Relaxed structures: NbW2AgAl5

Biaxial strain was applied to NbW2AgAl5 in the (100) plane. Positive strain is tensile. Indices refer to the conventional cell of the ordered crystal (C2). The atoms and the rest of the lattice relaxed, so that the only stress is the imposed one.

NbW2AgAl5 (started in C2), unstable to distortion according to a learned potential, relaxed in PBEsol (VASP) (doubtful: it relaxed to a cell whose proportions differ from the given one's by over 8%):
{"group": "Fmm2", "cell": {"a": 4.464, "b": 12.961, "c": 9.843}, "sites": [["Ag", "4a", 0, 0, 0.7537], ["Al", "4a", 0, 0, 0.3598], ["Al", "8c", 0, 0.1401, 0.5609], ["Al", "8c", 0, 0.1742, 0.9], ["Nb", "4a", 0, 0, 0.0594], ["W", "8c", 0, 0.1864, 0.2027]]}

NbW2AgAl5 (C2), -1% biaxial strain in the (100) plane, relaxed in r2SCAN (VASP):
{"group": "C2", "cell": {"a": 4.506, "b": 9.757, "c": 6.798, "beta": 107.95}, "sites": [["Ag", "2b", 0, 0.2474, 0.5], ["Al", "2b", 0, 0.6403, 0.5], ["Al", "4c", 0.1421, 0.4415, 0.785], ["Al", "4c", 0.1757, 0.0987, 0.8495], ["Nb", "2b", 0, 0.9406, 0.5], ["W", "4c", 0.1827, 0.7956, 0.8705]]}

NbW2AgAl5 (C2), -1% biaxial strain in the (100) plane, relaxed in PBEsol (VASP) (doubtful: it relaxed to a cell whose proportions differ from the given one's by over 8%):
{"group": "C2", "cell": {"a": 4.491, "b": 9.744, "c": 6.783, "beta": 108.04}, "sites": [["Ag", "2b", 0, 0.2466, 0.5], ["Al", "2b", 0, 0.6406, 0.5], ["Al", "4c", 0.1413, 0.4401, 0.7825], ["Al", "4c", 0.1759, 0.0996, 0.8491], ["Nb", "2b", 0, 0.9405, 0.5], ["W", "4c", 0.1837, 0.7964, 0.8707]]}

NbW2AgAl5 (C2), -0.5% biaxial strain in the (100) plane, relaxed in r2SCAN (VASP):
{"group": "C2", "cell": {"a": 4.493, "b": 9.807, "c": 6.832, "beta": 108.49}, "sites": [["Ag", "2b", 0, 0.2471, 0.5], ["Al", "2b", 0, 0.6402, 0.5], ["Al", "4c", 0.1418, 0.4411, 0.7835], ["Al", "4c", 0.1755, 0.0987, 0.8493], ["Nb", "2b", 0, 0.9406, 0.5], ["W", "4c", 0.1849, 0.7963, 0.8717]]}

NbW2AgAl5 (C2), -0.5% biaxial strain in the (100) plane, relaxed in PBEsol (VASP) (doubtful: it relaxed to a cell whose proportions differ from the given one's by over 8%):
{"group": "C2", "cell": {"a": 4.478, "b": 9.794, "c": 6.817, "beta": 108.54}, "sites": [["Ag", "2b", 0, 0.2464, 0.5], ["Al", "2b", 0, 0.6404, 0.5], ["Al", "4c", 0.1408, 0.4396, 0.7812], ["Al", "4c", 0.1753, 0.0998, 0.8488], ["Nb", "2b", 0, 0.9406, 0.5], ["W", "4c", 0.1853, 0.797, 0.8717]]}

NbW2AgAl5 (C2), +0.5% biaxial strain in the (100) plane, relaxed in r2SCAN (VASP):
{"group": "C2", "cell": {"a": 4.466, "b": 9.905, "c": 6.868, "beta": 108.52}, "sites": [["Ag", "2b", 0, 0.2531, 0.5], ["Al", "2b", 0, 0.8604, 0.5], ["Al", "4c", 0.1407, 0.0598, 0.7818], ["Al", "4c", 0.1743, 0.4008, 0.8482], ["Nb", "2b", 0, 0.5593, 0.5], ["W", "4c", 0.1859, 0.703, 0.8736]]}

NbW2AgAl5 (C2), +0.5% biaxial strain in the (100) plane, relaxed in PBEsol (VASP) (doubtful: it relaxed to a cell whose proportions differ from the given one's by over 8%):
{"group": "C2", "cell": {"a": 4.45, "b": 9.892, "c": 6.852, "beta": 108.49}, "sites": [["Ag", "2b", 0, 0.2537, 0.5], ["Al", "2b", 0, 0.8602, 0.5], ["Al", "4c", 0.1397, 0.0613, 0.7795], ["Al", "4c", 0.1741, 0.3997, 0.8477], ["Nb", "2b", 0, 0.5593, 0.5], ["W", "4c", 0.186, 0.7024, 0.8736]]}

NbW2AgAl5 (C2), +1% biaxial strain in the (100) plane, relaxed in r2SCAN (VASP):
{"group": "C2", "cell": {"a": 4.452, "b": 9.954, "c": 6.866, "beta": 107.97}, "sites": [["Ag", "2b", 0, 0.253, 0.5], ["Al", "2b", 0, 0.8608, 0.5], ["Al", "4c", 0.1406, 0.0602, 0.7812], ["Al", "4c", 0.1745, 0.4004, 0.8474], ["Nb", "2b", 0, 0.5591, 0.5], ["W", "4c", 0.1857, 0.7029, 0.8745]]}

NbW2AgAl5 (C2), +1% biaxial strain in the (100) plane, relaxed in PBEsol (VASP) (doubtful: it relaxed to a cell whose proportions differ from the given one's by over 8%):
{"group": "C2", "cell": {"a": 4.436, "b": 9.941, "c": 6.852, "beta": 107.96}, "sites": [["Ag", "2b", 0, 0.2536, 0.5], ["Al", "2b", 0, 0.8606, 0.5], ["Al", "4c", 0.1396, 0.0618, 0.779], ["Al", "4c", 0.1742, 0.3993, 0.8468], ["Nb", "2b", 0, 0.5591, 0.5], ["W", "4c", 0.1861, 0.7023, 0.8746]]}

NbW2AgAl5 (C2), +1% biaxial strain in the (100) plane, other dimensions held, relaxed in r2SCAN (VASP):
{"group": "C2", "cell": {"a": 4.484, "b": 9.954, "c": 6.917, "beta": 108.67}, "sites": [["Ag", "2b", 0, 0.2539, 0.5], ["Al", "2b", 0, 0.8599, 0.5], ["Al", "4c", 0.1399, 0.0607, 0.78], ["Al", "4c", 0.1742, 0.4008, 0.8483], ["Nb", "2b", 0, 0.5595, 0.5], ["W", "4c", 0.1869, 0.7019, 0.8751]]}

NbW2AgAl5 (C2), +1% biaxial strain in the (100) plane, other dimensions held, relaxed in PBEsol (VASP) (doubtful: it relaxed to a cell whose proportions differ from the given one's by over 8%):
{"group": "C2", "cell": {"a": 4.469, "b": 9.941, "c": 6.899, "beta": 108.61}, "sites": [["Ag", "2b", 0, 0.2545, 0.5], ["Al", "2b", 0, 0.8597, 0.5], ["Al", "4c", 0.1387, 0.0623, 0.7776], ["Al", "4c", 0.174, 0.3996, 0.8477], ["Nb", "2b", 0, 0.5595, 0.5], ["W", "4c", 0.187, 0.7012, 0.8752]]}
